Computed properties of CaAg3 (Pm-3m)

This crystal was derived from Ca (Fm-3m) by replacing 75% of the Ca by Ag in an ordered pattern.

How was it computed?
PBE: plane-wave DFT (VASP), gave the structure
PET-OMat-S: machine-learned potential, relaxed for itself

Computing times, on virtual CPUs of a shared server
Method | k-points | One run
PBE (VASP) | 6×6×6 | 26 s on 1 CPU
r2SCAN (VASP) | 6×6×6 | 97 s on 1 CPU
PET-OMat-S | n/a | under 1 s on 1 CPU
One run is the wall time to compute the 4-atom cell from scratch, at fixed geometry with those k-points, plus any analysis of its bands, orbitals and charges, which differs between methods.

PBE: This metal's shear constants change too much with the k-mesh or smearing to give. The plasma energy is the unscreened one, from the bands' slopes on the Fermi surface, which was sampled on a fine grid of its own, and not on the k-mesh. It is not the plasmon's energy, which is shifted by transitions between bands. Among metals that have been measured, Drude fits to optical data mostly come within 10% of such values for simple and noble metals. They are up to about 40% lower for transition metals and their compounds, and lower still for strongly correlated ones. The product ρλ of resistivity and mean free path follows from the Fermi surface alone, which was sampled on a fine grid of its own, and not on the k-mesh. It assumes one mean free path λ for all electrons, and gives neither ρ nor λ by itself. The smaller it is, the less resistivity a thin film's or wire's surfaces add. As a guide to real films it is rough: among metals that have been measured, fits to resistivity against thickness match it for some, and are larger for most, at times tenfold.

What does the calculation predict?
Method | Formation energy (eV/atom) | Volume per atom (Å³) | Drude plasma energy (mean over directions), in eV | Resistivity times mean free path, ρλ (mean over directions), in 10⁻¹⁶ Ω m²
PBE | −0.147 | 21.30 | 7.28 | 9.52
PET-OMat-S | −0.143 | 21.38 | n/a | n/a

It has no band gap in PBE, and the states at the Fermi level are mainly Ag s, Ag p and Ag d.

What is known of its stability?
At 0 K, PBE finds no imaginary vibration at the zone centre, though PET-OMat-S finds it unstable, with imaginary vibration in a supercell of 32 atoms (down to 29i cm⁻¹). Its PBE energy of mixing from Ca and Ag in the Fm-3m structure is −151 meV/atom.

Where are the atoms?
The crystal is cubic (Pm-3m). Its primitive cell in fractional coordinates:
a, b, c = 4.4, 4.4, 4.4 Å; α, β, γ = 90°, 90°, 90°
Ag 0 0 0
Ag 0 0.5 0.5
Ag 0.5 0 0.5
Ca 0.5 0.5 0